Au3Cu2Sn (R32)

This crystal was derived from Au3In2Sn (R32; itself made from Au5Sn by substitution) by replacing In by Cu.

r2SCAN: meta-GGA DFT (our DFT code), gave the structure
HSE06: hybrid DFT (our DFT code), relaxed for itself

Computing times, on virtual CPUs of a shared AMD EPYC server
Method | k-points | One run
r2SCAN (our DFT code) | 8×8×8 | 74 s on 1 CPU
r2SCAN+SOC (our DFT code) | 8×8×8 | 78 s on 2 CPUs
HSE06 (our DFT code) | 7×7×7 | 60 s on 6 CPUs
HSEsol+SOC (our DFT code) | 7×7×7 | 3.6 min on 16 CPUs
One run is the wall time to compute the 6-atom cell from scratch, at fixed geometry with those k-points, plus any analysis of its bands, orbitals and charges, which differs between methods.

A machine-learned potential finds that this structure, once disturbed, distorts and gains at least 26 meV per atom. The plasma energy is the unscreened one, from the bands' slopes on the Fermi surface, which was sampled on a fine grid of its own, and not on the k-mesh. It is not the plasmon's energy, which is shifted by transitions between bands. Among metals that have been measured, Drude fits to optical data mostly come within 10% of such values for simple and noble metals. They are up to about 40% lower for transition metals and their compounds, and lower still for strongly correlated ones. The mean over directions is a root mean square. Spin-orbit coupling can matter with Au: in tests on metals with 5d elements, it lowered the plasma energy by 5% typically and 17% at most. The product ρλ of resistivity and mean free path follows from the Fermi surface alone, which was sampled on a fine grid of its own, and not on the k-mesh. It assumes one mean free path λ for all electrons, and gives neither ρ nor λ by itself. The smaller it is, the less resistivity a thin film's or wire's surfaces add. As a guide to real films it is rough: among metals that have been measured, fits to resistivity against thickness match it for some, and are larger for most, at times tenfold. The mean over directions is a harmonic one. Spin-orbit coupling can matter with Au: in tests on W and Pt, it raised ρλ by 10 to 25%. HSE06 tends to make a metal's bands too wide and its moments too large, so a GGA is often nearer to measurement.

Formation energy (eV/atom): r2SCAN gives 0.047, HSE06 gives 0.040
Volume per atom (Å³): r2SCAN gives 18.22, HSE06 gives 18.47
Drude plasma energy (mean over directions), in eV: r2SCAN gives 5.70
Resistivity times mean free path, ρλ (mean over directions), in 10⁻¹⁶ Ω m²: r2SCAN gives 13.1

It has no band gap in r2SCAN. It has none in HSE06 or HSEsol+SOC either. Local-orbital PBEsol in the program SIESTA has no result, as its cell changes shape by over a third as it relaxes. TM in the program VASP has no result, as its relaxation didn't settle in 14 steps.

At 0 K, PBEsol in our DFT code finds it unstable against strain. In r2SCAN it is unstable against its elements.

The crystal is trigonal (R32). Its primitive cell in extended XYZ format, in Å:
6
Lattice="3.1759 1.8336 3.1292 -3.1759 1.8336 3.1292 0 -3.6672 3.1292" pbc="T T T"
Cu 0 0 6.719
Cu 0 0 2.669
Sn 0 0 0
Au 0.831 -1.439 4.694
Au 0.831 1.439 4.694
Au -1.662 0 4.694